Relaxed structures: Mg8LaSb6

In Mg8LaSb6, one Sb atom in 12 was replaced by As, Pb or Bi. All runs used one cell of 30 atoms, in which the atoms and the lattice relaxed.

Mg8LaSb6 (R-3), relaxed in PBEsol:
{"group": "R-3", "cell": {"a": 8.059, "c": 21.558}, "sites": [["La", "3a", 0, 0, 0], ["Mg", "6c", 0, 0, 0.3336], ["Mg", "18f", 0.0027, 0.6727, 0.121], ["Sb", "18f", 0.0023, 0.6587, 0.9234]]}

As substituting for Sb in Mg8LaSb6 (R-3), 1 in 12, relaxed in r2SCAN:
30
Lattice="-3.9887 7.0511 0.0024 7.953 -0.0141 0.0067 3.96 2.3289 -14.5374" pbc="T T T"
Sb 2.607 4.754 -12.86
Sb 6.699 2.357 -12.799
Sb 6.596 6.963 -12.792
Mg 9.344 2.323 -11.868
Mg 5.282 4.662 -11.86
Mg 1.348 7.071 -11.876
Mg 6.646 2.359 -9.865
Mg 2.6 4.707 -9.937
Mg 6.594 6.993 -9.858
Sb 1.354 7.097 -8.953
Sb 9.342 2.29 -8.949
Sb 5.225 4.666 -8.926
Mg 3.936 2.38 -7.246
La 0.071 4.69 -7.203
Mg 3.858 6.868 -7.156
Sb 6.597 2.257 -5.566
Sb -1.404 7.087 -5.577
As 2.64 4.716 -5.462
Mg 1.404 2.433 -4.672
Mg 5.197 4.645 -4.707
Mg 1.337 6.961 -4.651
Mg 6.597 2.308 -2.67
Mg 2.627 4.723 -2.72
Mg -1.403 7.047 -2.686
Sb 1.35 2.417 -1.74
Sb 5.302 4.624 -1.747
Sb 1.235 7.018 -1.729
Mg 3.949 2.375 -0.008
Mg 0.024 4.698 -0.026
La -3.976 7.047 -0.014

As substituting for Sb in Mg8LaSb6 (R-3), 1 in 12, relaxed in PBEsol:
30
Lattice="-3.9807 7.0102 0.0016 7.943 -0.0107 0.0038 3.9613 2.3223 -14.3135" pbc="T T T"
Sb 2.6 4.726 -12.698
Sb 6.703 2.346 -12.645
Sb 6.593 6.921 -12.636
Mg 9.341 2.308 -11.688
Mg 5.267 4.631 -11.686
Mg 1.345 7.041 -11.695
Mg 2.59 4.688 -9.773
Mg 6.646 2.357 -9.708
Mg 6.597 6.947 -9.702
Sb 9.328 2.268 -8.768
Sb 5.219 4.642 -8.754
Sb 1.349 7.074 -8.773
Mg 3.908 2.428 -7.093
La 0.08 4.666 -7.096
Mg 3.874 6.859 -7.075
Sb 6.597 2.247 -5.524
Sb -1.392 7.055 -5.536
As 2.651 4.682 -5.423
Mg 1.394 2.424 -4.602
Mg 5.209 4.629 -4.65
Mg 1.338 6.921 -4.599
Mg 2.641 4.697 -2.675
Mg 6.602 2.288 -2.627
Mg -1.397 7.01 -2.645
Sb 1.352 2.405 -1.673
Sb 5.31 4.599 -1.69
Sb 1.236 6.977 -1.671
Mg 3.953 2.347 -0.019
Mg 0.015 4.679 -0.016
La -3.968 7 -0.014

Pb substituting for Sb in Mg8LaSb6 (R-3), 1 in 12, relaxed in r2SCAN:
30
Lattice="-4.0363 6.9455 -0.0164 8.0809 0.0048 0.0257 3.9962 2.3257 -14.7793" pbc="T T T"
Sb 6.749 2.337 -13.044
Sb 2.603 4.687 -13.017
Sb 6.66 6.887 -13.049
Mg 9.392 2.306 -12.066
Mg 5.309 4.62 -12.07
Mg 1.281 6.992 -12.093
Mg 6.719 2.339 -10.11
Mg 2.627 4.656 -10.075
Mg 6.692 6.919 -10.117
Sb 9.402 2.256 -9.15
Sb 1.294 7.037 -9.178
Sb 5.292 4.625 -9.147
La -0.005 4.637 -7.382
Mg 4.008 2.355 -7.287
Mg 4.041 6.924 -7.254
Pb 2.786 4.65 -5.728
Sb 6.715 2.254 -5.604
Sb -1.386 7.006 -5.621
Mg 1.355 2.399 -4.686
Mg 5.39 4.62 -4.656
Mg 1.332 6.894 -4.688
Mg 2.757 4.653 -2.764
Mg 6.749 2.282 -2.692
Mg -1.362 6.974 -2.707
Sb 1.371 2.393 -1.733
Sb 5.46 4.584 -1.705
Sb 1.286 6.941 -1.736
La 8.074 0.007 0.019
Mg 4.049 2.317 0
Mg -0.003 4.629 -0.033

Pb substituting for Sb in Mg8LaSb6 (R-3), 1 in 12, relaxed in PBEsol:
30
Lattice="-4.0249 6.9096 -0.014 8.0565 0.0039 0.0243 3.9857 2.3096 -14.5685" pbc="T T T"
Sb 6.735 2.329 -12.9
Sb 2.589 4.663 -12.855
Sb 6.641 6.837 -12.9
Mg 9.371 2.281 -11.898
Mg 5.282 4.585 -11.893
Mg 1.274 6.969 -11.923
Mg 6.716 2.335 -9.968
Mg 6.681 6.865 -9.971
Mg 2.614 4.632 -9.91
Sb 9.385 2.233 -8.98
Sb 5.272 4.592 -8.968
Sb 1.297 7.008 -9.006
La -0.018 4.611 -7.271
Mg 4.014 2.299 -7.195
Mg 4.036 6.926 -7.2
Pb 2.788 4.632 -5.701
Sb 6.688 2.231 -5.558
Sb -1.395 6.972 -5.571
Mg 1.34 2.399 -4.625
Mg 5.382 4.59 -4.593
Mg 1.309 6.847 -4.622
Mg 2.762 4.635 -2.725
Mg -1.369 6.944 -2.658
Mg 6.73 2.256 -2.649
Sb 1.366 2.392 -1.669
Sb 1.275 6.895 -1.669
Sb 5.448 4.556 -1.639
La 8.046 0.01 0.019
Mg 4.041 2.306 -0.006
Mg -0.005 4.597 -0.012

Bi substituting for Sb in Mg8LaSb6 (R-3), 1 in 12, relaxed in r2SCAN:
30
Lattice="-4.0503 7.0138 -0.0069 8.1027 0.0012 0.0102 4.0335 2.3425 -14.6331" pbc="T T T"
La 12.13 2.346 -14.617
Mg 8.087 4.675 -14.617
Mg 4.026 7.016 -14.632
Sb 6.794 2.35 -12.913
Sb 2.634 4.727 -12.899
Sb 6.706 6.952 -12.918
Mg 9.451 2.321 -11.972
Mg 5.355 4.663 -11.976
Mg 1.323 7.047 -11.985
Mg 6.756 2.355 -9.994
Mg 2.657 4.692 -9.974
Mg 6.732 6.985 -9.997
Sb 1.349 7.079 -9.057
Sb 9.472 2.289 -9.045
Sb 5.318 4.666 -9.047
Mg 4.08 2.271 -7.342
La 8.067 4.68 -7.323
Mg 4.09 7.091 -7.335
Sb 6.729 2.277 -5.578
Bi 2.789 4.693 -5.64
Sb -1.393 7.072 -5.585
Mg 1.336 2.362 -4.631
Mg 5.464 4.666 -4.617
Mg 1.312 7.015 -4.632
Mg 6.75 2.308 -2.64
Mg 2.73 4.693 -2.645
Mg -1.377 7.038 -2.647
Sb 1.367 2.405 -1.71
Sb 5.452 4.629 -1.703
Sb 1.282 7.008 -1.711

Bi substituting for Sb in Mg8LaSb6 (R-3), 1 in 12, relaxed in PBEsol:
30
Lattice="-4.0399 6.9859 -0.0044 8.0813 0.0009 0.0069 4.0285 2.3312 -14.3957" pbc="T T T"
La 12.103 2.335 -14.383
Mg 8.07 4.657 -14.39
Mg 4.022 6.985 -14.384
Sb 6.787 2.344 -12.747
Sb 2.628 4.712 -12.733
Sb 6.693 6.917 -12.749
Mg 9.44 2.309 -11.792
Mg 5.338 4.637 -11.79
Mg 1.322 7.029 -11.799
Mg 6.754 2.351 -9.827
Mg 2.649 4.676 -9.81
Mg 6.724 6.947 -9.828
Sb 9.463 2.28 -8.864
Sb 5.3 4.643 -8.86
Sb 1.356 7.051 -8.872
Mg 4.071 2.262 -7.216
La 8.044 4.659 -7.207
Mg 4.075 7.06 -7.228
Bi 2.791 4.677 -5.595
Sb 6.708 2.259 -5.525
Sb -1.398 7.044 -5.531
Mg 1.327 2.361 -4.562
Mg 1.296 6.978 -4.561
Mg 5.46 4.642 -4.544
Mg 6.736 2.286 -2.588
Mg 2.733 4.681 -2.594
Mg -1.382 7.012 -2.592
Sb 1.365 2.402 -1.64
Sb 5.442 4.605 -1.632
Sb 1.272 6.974 -1.64
